Relaxed structures: Mo2S3Te

A uniaxial stress strained Mo2S3Te along [11-20]. Positive strain is tensile. The atoms and the rest of the lattice relaxed, so that the only stress is the imposed one.

Mo2S3Te (P3m1), -1% uniaxial strain along [11-20], relaxed in rVV10:
{"group": "Cm", "cell": {"a": 5.74, "b": 3.273, "c": 12.885, "beta": 90.0}, "sites": [["Mo", "2a", 0.3335, 0, 0.2696], ["Mo", "2a", 0.4996, 0.5, 0.7422], ["S", "2a", 0.0011, 0, 0.3875], ["S", "2a", 0.3324, 0, 0.6215], ["S", "2a", 0.3324, 0, 0.8626], ["Te", "2a", 0.001, 0, 0.1166]]}

Mo2S3Te (P3m1), -0.5% uniaxial strain along [11-20], relaxed in rVV10:
{"group": "Cm", "cell": {"a": 5.733, "b": 3.289, "c": 12.874, "beta": 90.0}, "sites": [["Mo", "2a", 0.3333, 0, 0.2696], ["Mo", "2a", 0.4999, 0.5, 0.7422], ["S", "2a", 0.0005, 0, 0.3875], ["S", "2a", 0.3329, 0, 0.6215], ["S", "2a", 0.3329, 0, 0.8625], ["Te", "2a", 0.0004, 0, 0.1166]]}

Mo2S3Te (P3m1), +0.5% uniaxial strain along [11-20], relaxed in rVV10:
{"group": "Cm", "cell": {"a": 5.719, "b": 3.323, "c": 12.85, "beta": 90.04}, "sites": [["Mo", "2a", 0.1672, 0.5, 0.2697], ["Mo", "2a", 0.4994, 0.5, 0.7421], ["S", "2a", 0.0012, 0, 0.3874], ["S", "2a", 0.1656, 0.5, 0.6215], ["S", "2a", 0.166, 0.5, 0.8624], ["Te", "2a", 0.0006, 0, 0.1168]]}

Mo2S3Te (P3m1), +1% uniaxial strain along [11-20], relaxed in rVV10:
{"group": "Cm", "cell": {"a": 5.712, "b": 3.339, "c": 12.838, "beta": 90.01}, "sites": [["Mo", "2a", 0.1678, 0.5, 0.7303], ["Mo", "2a", 0.4986, 0.5, 0.2579], ["S", "2a", 0.002, 0, 0.6126], ["S", "2a", 0.1646, 0.5, 0.1377], ["S", "2a", 0.1648, 0.5, 0.3785], ["Te", "2a", 0.0021, 0, 0.8831]]}

Mo2S3Te (P3m1), +1% uniaxial strain along [11-20], other dimensions held, relaxed in rVV10:
{"group": "Cm", "cell": {"a": 5.726, "b": 3.339, "c": 12.862, "beta": 90.0}, "sites": [["Mo", "2a", 0.167, 0.5, 0.2696], ["Mo", "2a", 0.4996, 0.5, 0.7422], ["S", "2a", 0.001, 0, 0.387], ["S", "2a", 0.1657, 0.5, 0.8621], ["S", "2a", 0.1658, 0.5, 0.6219], ["Te", "2a", 0.0009, 0, 0.1172]]}
